Crystal record: MgLaScIn (F-43m)

The starting structure is a calculated one from the Alexandria database (agm001388863).

Method
Structure relaxed by r2SCAN in our DFT code. Relaxed separately: the hybrid HSE06 (our DFT code) and PBEsol (our DFT code).

Computing times, on virtual CPUs of a shared AMD EPYC server
Method | k-points | One run
r2SCAN (our DFT code) | 8×8×8 | 30 s on 1 CPU
PBEsol (our DFT code) | 8×8×8 | 19 s on 1 CPU
r2SCAN+rVV10 (VASP) | 8×8×8 | not given
HSE06 (our DFT code) | 7×7×7 | 34 s on 4 CPUs
One run is the wall time to compute the 4-atom cell from scratch, at fixed geometry with those k-points, plus any analysis of its bands, orbitals and charges, which differs between methods.

The plasma energy is the unscreened one, from the bands' slopes on the Fermi surface, which was sampled on a fine grid of its own, and not on the k-mesh. It is not the plasmon's energy, which is shifted by transitions between bands. Among metals that have been measured, Drude fits to optical data mostly come within 10% of such values for simple and noble metals. They are up to about 40% lower for transition metals and their compounds, and lower still for strongly correlated ones. The resistivity is only the part that phonons cause in a perfect, ordered crystal, by the Boltzmann equation with harmonic phonons and no thermal expansion. ABINIT's is scaled to our DFT code's PBEsol plasma energy. In tests, half of 74 compounds measured 1.1 to 2 times r2SCAN's value, or 1.2 to 2.1 times PBEsol's, in part from their defects. A quarter measured more, carbides often several times as much, and a few about a third less than was computed. HSE06 tends to make a metal's bands too wide and its moments too large, so a GGA is often nearer to measurement.

Structure
Cubic, F-43m (No. 216), with a = 7.525 Å
Mg 4c (1/4, 1/4, 1/4)
Sc 4b (0, 0, 1/2)
In 4d (1/4, 1/4, 3/4)
La 4a (0, 0, 0)

Stability
At 0 K, r2SCAN finds no imaginary vibration in a supercell of 32 atoms.

Properties
Method | Formation energy (eV/atom) | Volume per atom (Å³) | Resistivity from phonons at 300 K (mean over directions), in μΩ cm | Drude plasma energy (mean over directions), in eV
r2SCAN | −0.360 | 26.63 | 60.2 | 2.48
HSE06 | −0.371 | 26.53 | n/a | n/a
PBEsol | −0.306 | 25.64 | 60.8 | 2.41

It has no band gap in r2SCAN, and the states at the Fermi level are mainly Sc d and La d. It has none in HSE06 either.